ScYGaN3 (C2/c)

This crystal was built from ScInGaN3 (Imm2; itself made from ScN by substitution) by rearranging the Sc and Ga atoms into a pattern of space group C2/c, then replacing In by Y.

Method
We optimised the atoms and lattice with plane-wave PBE, keeping the symmetry. We then ran the hybrid HSEsol on the result. For comparison we relaxed it with the machine-learned potential PET-MAD-S 1.6 and r2SCAN.

Computing times, on virtual CPUs of a shared Intel Xeon (Granite Rapids) server
Method | k-points | One run
PBE | 6×6×5 | 99 s on 1 CPU
r2SCAN | 6×6×5 | 68 s on 1 CPU
HSEsol | 3×3×3 | 2.7 min on 2 CPUs
PET-MAD-S 1.6 | n/a | under 1 s on 1 CPU
One run is the wall time to compute the 12-atom cell from scratch, at fixed geometry with those k-points, plus any analysis of its bands, orbitals and charges, which differs between methods.

A machine-learned potential finds that this structure, once disturbed, distorts and gains at least 52 meV per atom.

Structure
The crystal is monoclinic, C2/c (No. 15), with a = 5.676 Å, b = 9.684 Å, c = 5.711 Å, β = 111.0°. Its sites are N 8f (0.251, 0.071, 0.509), 4c (1/4, 1/4, 0); Sc 4e (0, 0.086, 3/4); Ga 4e (0, 0.572, 1/4); Y 4e (0, 0.248, 1/4). Y has 6 N at 2.35 to 2.38 Å; Sc has 6 N at 2.24 to 2.31 Å; Ga has 6 N at 2.10 to 2.39 Å.

Stability
At 0 K, PBE finds it unstable, with imaginary vibration at the zone centre (down to 236i cm⁻¹).

Properties
Property | Method and value
Band gap (eV) | PBE gives 0.98, HSEsol gives 1.96, r2SCAN gives 1.36
Formation energy (eV/atom) | PBE gives −1.071, PET-MAD-S 1.6 gives −1.360, r2SCAN gives −1.313
Volume per atom (Å³) | PBE gives 12.21, PET-MAD-S 1.6 gives 12.00, r2SCAN gives 12.00
Bulk modulus (GPa) | PBE gives 168
Harmonic-mean hole mass (m_e) | PBE gives 0.29, r2SCAN gives 0.34
Shear modulus (GPa) | PBE gives 90

In PBE the gap is direct; the valence edge is mainly N p.